Dy2CrC2 (P42/mnm)

The starting structure is that of Nd2WC2 (P42/mnm), with Nd replaced by Dy, and W replaced by Cr.

VASP relaxed the atoms and the lattice in PBE, with PBE PAW potentials (C, Cr_pv, Dy_3), a 520 eV cutoff, Gaussian smearing of 0.1 eV and 5×5×3 k-points along the computed cell's own vectors. The spins are collinear and spin–orbit coupling is left out, so no moment has an orbital part. An atom's moment is the part within a sphere round it, so the atoms' moments needn't add up to the cell's.

Computing times, on virtual CPUs of a shared Intel Xeon server
Method | k-points | Work | Runs | Total CPU time
PBE (VASP) | 5×5×3 | 1 cell of 20 atoms, relaxed | 5 | 87 min
A total includes any relaxation, mostly from another method's geometry, and further runs for band edges, spin states, other properties or references, whose cells and meshes can differ.

The 4f electrons of Dy are frozen in the core, as in Dy³⁺, so no computed moment includes theirs. By Hund's rules the free ion has 10 μB, from spin and orbit together, and a crystal's field can lower that. The PBE formation energy is against the pure elements, each relaxed by the same method, and has no fitted corrections. In a test on known compounds, such values lay typically 0.05 eV per atom from measured enthalpies, and over 0.18 in one case of ten. It doesn't show whether the crystal is stable against other compounds.

Net spin moment of the 20-atom cell, without the 4f electrons of Dy: PBE gives 0.00 μB
Formation energy: PBE gives −0.243 eV/atom
Volume: PBE gives 15.06 Å³ per atom

In PBE the state given has no atom with a moment of 0.1 μB or more, and no gap or one of under 0.1 eV. Its spins started with sizes of 3 μB on Cr. The crystal was first relaxed from a start with parallel spins, and two other patterns of signs were then tried at that geometry. Both ended with much the same moments as the first. An order that wasn't tried may lie lower. The relaxation kept the symmetry of the atoms and their starting spins. Any distortions of under 0.02 Å were then averaged out.

The crystal is tetragonal (P42/mnm). Its 20-atom cell in POSCAR format:
Dy2CrC2
1.0
5.5432 0 0
0 5.5432 0
0 0 9.8007
C Cr Dy
8 4 8
Direct
0 0 0.1476
0.5 0.5 0.3524
0.5 0.5 0.6476
0.5 0 0
0 0.5 0
0 0 0.8524
0.5 0 0.5
0 0.5 0.5
0.1715 0.1715 0
0.8285 0.8285 0
0.3285 0.6715 0.5
0.6715 0.3285 0.5
0.2 0.2 0.3451
0.8 0.8 0.6549
0.3 0.7 0.8451
0.8 0.8 0.3451
0.2 0.2 0.6549
0.7 0.3 0.1549
0.7 0.3 0.8451
0.3 0.7 0.1549

Spin moments in μB, without the 4f electrons of Dy, in the same order of atoms:
PBE: 0.00 0.00 0.00 0.00 0.00 0.00 0.00 0.00 0.00 0.00 0.00 0.00 0.00 0.00 0.00 0.00 0.00 0.00 0.00 0.00